Relaxed structures: CuZrF6

Films of CuZrF6 with (001) faces were cut to different thicknesses. Each has the bulk's composition, and bare surfaces. Indices refer to the conventional cell of the ordered crystal (C2/m). On the tetragonal axes of the simpler crystal in which Cu and Zr aren't told apart, (001) is of the type {110}. The in-plane lattice was held at the bulk's, and all atoms relaxed.

The (001) surface of CuZrF6 (C2/m), 4.1 Å film, spin-polarized, relaxed in r2SCAN:
8
Lattice="5.5464 -0.024 0 -0.0687 5.546 0 0 0 16.9282" pbc="T T F"
F 5.194 5.236 6.565
F 1.406 1.417 8.121
F 4.04 1.402 8.464
Cu 2.705 2.727 8.464
F 1.37 4.051 8.464
Zr 5.444 5.488 8.464
F 4.004 4.036 8.807
F 0.215 0.217 10.363

The (001) surface of CuZrF6 (C2/m), 4.1 Å film, spin-polarized, relaxed in PBEsol:
8
Lattice="5.5588 0.0004 0 -0.0444 5.5586 0 0 0 16.9282" pbc="T T F"
F 5.442 5.486 6.539
F 1.414 1.425 8.399
F 4.056 1.423 8.464
Cu 2.723 2.745 8.464
F 1.39 4.067 8.464
F 4.032 4.065 8.529
Zr 5.48 5.525 8.464
F 0.004 0.004 10.39

The (001) surface of CuZrF6 (C2/m), 4.1 Å film, spin-polarized, relaxed in HSE06 (doubtful):
8
Lattice="5.5971 0.0227 0 -0.0224 5.5971 0 0 0 16.9282" pbc="T T F"
F 5.538 5.583 6.54
F 1.423 1.434 8.461
F 4.094 1.445 8.464
Cu 2.753 2.775 8.464
F 1.412 4.105 8.464
F 4.083 4.116 8.467
Zr 5.54 5.585 8.464
F 5.543 5.587 10.389

The (001) surface of CuZrF6 (C2/m), 8.3 Å film, spin-polarized, relaxed in r2SCAN:
16
Lattice="5.5464 -0.024 0 -0.0687 5.546 0 0 0 21.0729" pbc="T T F"
F 5.216 5.258 6.5
F 1.418 1.43 8.139
F 4.094 1.419 8.436
F 1.386 4.106 8.436
Zr 5.466 5.51 8.375
Cu 2.717 2.739 8.61
F 4.049 4.082 8.768
F 0.173 0.174 10.38
F 2.464 2.484 10.693
F 4.065 4.098 12.305
Cu 5.398 5.441 12.463
F 4.089 1.215 12.637
F 1.182 4.099 12.637
Zr 2.648 2.67 12.698
F 1.219 1.229 12.934
F 2.899 2.922 14.573

The (001) surface of CuZrF6 (C2/m), 8.3 Å film, spin-polarized, relaxed in PBEsol:
16
Lattice="5.5588 0.0004 0 -0.0444 5.5586 0 0 0 21.0729" pbc="T T F"
F 5.377 5.421 6.45
F 1.393 1.404 8.273
Zr 5.472 5.517 8.349
F 4.069 1.399 8.414
F 1.366 4.08 8.414
Cu 2.708 2.73 8.592
F 4.043 4.076 8.554
F 0.049 0.049 10.36
F 2.606 2.627 10.713
F 4.126 4.159 12.519
Cu 5.461 5.505 12.481
F 4.145 1.278 12.659
Zr 2.697 2.718 12.724
F 1.244 4.155 12.659
F 1.262 1.272 12.8
F 2.792 2.814 14.623

The (001) surface of CuZrF6 (C2/m), 8.3 Å film, spin-polarized, relaxed in HSE06 (doubtful):
16
Lattice="5.5971 0.0227 0 -0.0224 5.5971 0 0 0 21.0729" pbc="T T F"
F 5.519 5.563 6.434
Zr 5.522 5.567 8.333
F 1.386 1.397 8.404
F 4.095 1.408 8.408
F 1.375 4.106 8.408
F 4.084 4.117 8.411
Cu 2.735 2.757 8.598
F 5.525 5.569 10.355
F 2.734 2.756 10.718
Cu 5.524 5.568 12.474
F 1.298 1.308 12.668
F 4.186 1.32 12.665
Zr 2.736 2.758 12.74
F 1.286 4.196 12.665
F 4.174 4.208 12.661
F 2.74 2.762 14.639

The (001) surface of CuZrF6 (C2/m), 12.4 Å film, spin-polarized, relaxed in HSE06:
24
Lattice="5.5971 0.0227 0 -0.0224 5.5971 0 0 0 25.2176" pbc="T T F"
F 5.493 5.537 6.432
F 1.383 1.394 8.342
Zr 5.517 5.562 8.335
F 4.089 1.406 8.371
F 1.373 4.1 8.371
F 4.076 4.109 8.398
Cu 2.728 2.751 8.497
F 5.53 5.575 10.347
F 2.699 2.721 10.634
F 1.295 1.306 12.636
F 4.152 1.318 12.609
Zr 2.718 2.74 12.609
F 1.284 4.163 12.609
F 4.141 4.175 12.582
Cu 5.506 5.55 12.609
F 2.737 2.759 14.584
F 5.481 5.526 14.87
Cu 2.708 2.73 16.721
F 1.36 1.371 16.82
F 4.064 1.381 16.847
F 1.348 4.075 16.847
F 4.054 4.087 16.876
Zr 5.494 5.539 16.882
F 5.519 5.563 18.785
